Relaxed structures: HfSi2

In HfSi2, one Si atom in 20 (next to 4 Hf and 4 Si) was replaced by Al or Ge. All runs used one cell of 30 atoms, in which the atoms and the lattice relaxed.

Al substituting for Si (next to 4 Hf and 4 Si) in HfSi2 (C2/c), 1 in 20, relaxed in r2SCAN (VASP):
30
Lattice="-3.6705 0 -7.2845 7.3409 0 -3.6422 1.8352 -7.2919 3.6423" pbc="T T T"
Hf 3.67 -1.535 -8.195
Hf 1.875 -5.786 -6.368
Hf 5.502 -5.753 -6.37
Si 3.678 -3.653 -6.379
Al 0 -3.65 -6.374
Si -1.817 -0.802 -6.385
Si 1.817 -0.802 -6.363
Si 5.499 -0.769 -6.368
Si -0.002 -6.482 -4.561
Si 5.506 -3.64 -4.553
Hf 3.671 -1.538 -4.552
Si 3.681 -6.533 -4.537
Si -1.842 -3.641 -4.547
Si 1.844 -3.642 -4.547
Hf -0.002 -1.509 -4.512
Hf 1.835 -5.762 -2.732
Hf 5.509 -5.753 -2.736
Si 0.006 -3.653 -2.725
Si 3.665 -3.653 -2.738
Si 7.333 -3.653 -2.727
Si 1.835 -0.755 -2.732
Si 5.512 -0.769 -2.737
Hf 3.672 -1.509 -0.951
Si -0.011 -6.533 -0.926
Si 3.673 -6.482 -0.902
Si 7.341 -6.515 -0.911
Si 1.826 -3.642 -0.916
Si 5.512 -3.641 -0.916
Hf -0.001 -1.538 -0.912
Hf 1.795 -5.786 0.905

Al substituting for Si (next to 4 Hf and 4 Si) in HfSi2 (C2/c), 1 in 20, relaxed in PBEsol (VASP):
30
Lattice="-3.6669 0 -7.2813 7.3341 0 -3.6408 1.8334 -7.1745 3.6407" pbc="T T T"
Hf 3.667 -1.496 -8.192
Hf 1.873 -5.705 -6.366
Hf 5.497 -5.675 -6.367
Al 0 -3.589 -6.371
Si 3.672 -3.593 -6.374
Si -1.813 -0.822 -6.382
Si 1.813 -0.822 -6.361
Si 5.493 -0.788 -6.365
Si -0.002 -6.347 -4.559
Si 5.501 -3.582 -4.551
Si 3.677 -6.398 -4.535
Si -1.841 -3.582 -4.543
Si 1.843 -3.585 -4.544
Hf -0.002 -1.471 -4.511
Hf 3.667 -1.499 -4.549
Hf 1.834 -5.684 -2.731
Hf 5.505 -5.675 -2.735
Si 0.004 -3.595 -2.726
Si 3.663 -3.595 -2.735
Si 7.329 -3.593 -2.728
Si 1.834 -0.771 -2.731
Si 5.508 -0.788 -2.737
Hf 3.669 -1.471 -0.95
Si -0.01 -6.398 -0.926
Si 7.334 -6.379 -0.91
Si 3.67 -6.347 -0.902
Si 1.824 -3.585 -0.917
Si 5.508 -3.582 -0.918
Hf 0 -1.499 -0.912
Hf 1.794 -5.705 0.905

Ge substituting for Si (next to 4 Hf and 4 Si) in HfSi2 (C2/c), 1 in 20, relaxed in r2SCAN (VASP):
30
Lattice="-3.6633 0 -7.2846 7.3242 0 -3.6411 1.8317 -7.3102 3.6423" pbc="T T T"
Hf 3.661 -1.545 -8.194
Hf 1.842 -5.771 -6.372
Hf 5.491 -5.764 -6.373
Ge -0.001 -3.661 -6.374
Si 3.654 -3.661 -6.367
Si -1.832 -0.774 -6.376
Si 1.83 -0.774 -6.371
Si 5.49 -0.778 -6.373
Si -0.001 -6.534 -4.554
Si 3.664 -6.536 -4.552
Si 5.493 -3.65 -4.552
Hf 3.663 -1.547 -4.55
Si -1.861 -3.651 -4.528
Si 1.856 -3.648 -4.523
Hf -0.002 -1.538 -4.542
Hf 1.831 -5.764 -2.731
Hf 5.494 -5.764 -2.731
Si -0.007 -3.659 -2.738
Si 3.668 -3.659 -2.724
Si 7.331 -3.661 -2.737
Si 1.831 -0.774 -2.731
Si 5.496 -0.778 -2.731
Si -0.002 -6.536 -0.911
Si 3.663 -6.534 -0.908
Si 7.325 -6.537 -0.91
Si 5.522 -3.651 -0.934
Si 1.805 -3.648 -0.939
Hf -0.001 -1.547 -0.912
Hf 3.664 -1.538 -0.92
Hf 1.82 -5.771 0.91

Ge substituting for Si (next to 4 Hf and 4 Si) in HfSi2 (C2/c), 1 in 20, relaxed in PBEsol (VASP):
30
Lattice="-3.6607 0 -7.2786 7.3201 0 -3.6387 1.8303 -7.1936 3.6393" pbc="T T T"
Hf 3.66 -1.505 -8.188
Hf 1.84 -5.693 -6.368
Hf 5.489 -5.687 -6.368
Ge 0 -3.602 -6.369
Si 3.652 -3.601 -6.361
Si -1.83 -0.79 -6.37
Si 1.83 -0.79 -6.367
Si 5.487 -0.794 -6.368
Si -0.001 -6.402 -4.551
Si 3.662 -6.402 -4.548
Si -1.859 -3.593 -4.526
Si 1.854 -3.591 -4.52
Si 5.49 -3.593 -4.549
Hf -0.002 -1.499 -4.539
Hf 3.661 -1.507 -4.547
Hf 1.83 -5.687 -2.729
Hf 5.491 -5.687 -2.729
Si -0.007 -3.6 -2.737
Si 3.667 -3.6 -2.722
Si 7.328 -3.601 -2.736
Si 1.83 -0.791 -2.729
Si 5.493 -0.794 -2.729
Si -0.002 -6.402 -0.91
Si 3.661 -6.402 -0.908
Si 7.32 -6.403 -0.909
Si 1.806 -3.591 -0.938
Si 5.519 -3.593 -0.933
Hf -0.001 -1.507 -0.912
Hf 3.662 -1.499 -0.919
Hf 1.819 -5.693 0.909
